Crystal record: RuPdNiSi6 (I4mm)

RuPdNiSi6 was modelled from RuCoNiSi6 (I4mm; itself made from CoSi2 by substitution) by replacing Co by Pd.

Method
We optimised the atoms and lattice with plane-wave PBE in VASP, keeping the symmetry. For comparison we relaxed it with the machine-learned potential SevenNet-0.

Computing times, on virtual CPUs of a shared server
Method | k-points | One run
PBE (VASP) | 8×8×8 | 2.6 min on 1 CPU
TPSS (VASP) | 8×8×8 | 3.1 min on 6 CPUs
SevenNet-0 | n/a | under 1 s on 1 CPU
One run is the wall time to compute the 9-atom cell from scratch, at fixed geometry with those k-points, plus any analysis of its bands, orbitals and charges, which differs between methods.

The density of states is a broadened average over interpolated bands, and can be 20% or more from the value at the Fermi level itself. The properties listed below are for a state with no moment on Ni.

Properties
Formation energy (eV/atom): PBE gives −0.305, SevenNet-0 gives −0.390
Volume per atom (Å³): PBE gives 14.90, SevenNet-0 gives 14.92
Density of states at E_F (states/eV per atom): PBE gives 0.30

It has no band gap in PBE.

Stability
At 0 K, SevenNet-0 finds it unstable, with imaginary vibration at the zone centre (down to 46i cm⁻¹).

Structure
data_RuPdNiSi6
_symmetry_space_group_name_H-M 'I4mm'
_symmetry_Int_Tables_number 107
_cell_length_a 3.913
_cell_length_b 3.913
_cell_length_c 17.514
_cell_angle_alpha 90
_cell_angle_beta 90
_cell_angle_gamma 90
loop_
_atom_site_label
_atom_site_fract_x
_atom_site_fract_y
_atom_site_fract_z
Si1 0 0.5 0.2455
Si2 0 0.5 0.0924
Si3 0 0.5 0.4123
Pd1 0 0 0.0058
Ni1 0 0 0.6656
Ru1 0 0 0.3281